Relaxed structures: TiMoC

Biaxial strain was applied to TiMoC in the (10-10) plane. Positive strain is tensile. The atoms and the rest of the lattice relaxed, so that the only stress is the imposed one.

TiMoC (P3m1), -2.4% biaxial strain in the (10-10) plane, relaxed in PBE (GPAW):
{"group": "Cm", "cell": {"a": 5.325, "b": 2.942, "c": 4.705, "beta": 91.94}, "sites": [["C", "2a", 0.4992, 0.5, 0.0011], ["Mo", "2a", 0.1606, 0.5, 0.7455], ["Ti", "2a", 0.3401, 0, 0.2534]]}

TiMoC (P3m1), -1.2% biaxial strain in the (10-10) plane, relaxed in PBE (GPAW):
{"group": "Cm", "cell": {"a": 5.278, "b": 2.978, "c": 4.762, "beta": 91.35}, "sites": [["C", "2a", 0.4995, 0.5, 0.0011], ["Mo", "2a", 0.1622, 0.5, 0.7468], ["Ti", "2a", 0.3383, 0, 0.2521]]}

TiMoC (P3m1), +1.2% biaxial strain in the (10-10) plane, relaxed in PBE (GPAW) (doubtful: the cells may differ in a second way, such as a distortion that only some of them made, so their differences needn't come from the stated change):
{"group": "Cm", "cell": {"a": 5.151, "b": 3.05, "c": 4.882, "beta": 94.14}, "sites": [["C", "2a", 0.4997, 0.5, 0.0007], ["Mo", "2a", 0.316, 0, 0.7494], ["Ti", "2a", 0.1843, 0.5, 0.2499]]}

TiMoC (P3m1), +2.4% biaxial strain in the (10-10) plane, relaxed in PBE (GPAW) (doubtful: the cells may differ in a second way, such as a distortion that only some of them made, so their differences needn't come from the stated change):
{"group": "Cm", "cell": {"a": 5.113, "b": 3.086, "c": 4.945, "beta": 95.85}, "sites": [["C", "2a", 0.4996, 0.5, 0.0003], ["Mo", "2a", 0.3097, 0, 0.7511], ["Ti", "2a", 0.1907, 0.5, 0.2486]]}

TiMoC (P3m1), +2.4% biaxial strain in the (10-10) plane, other dimensions held, relaxed in PBE (GPAW):
{"group": "Cm", "cell": {"a": 5.22, "b": 3.086, "c": 4.935, "beta": 90.0}, "sites": [["C", "2a", 0.4993, 0.5, 0.0005], ["Mo", "2a", 0.3341, 0, 0.7525], ["Ti", "2a", 0.1665, 0.5, 0.247]]}
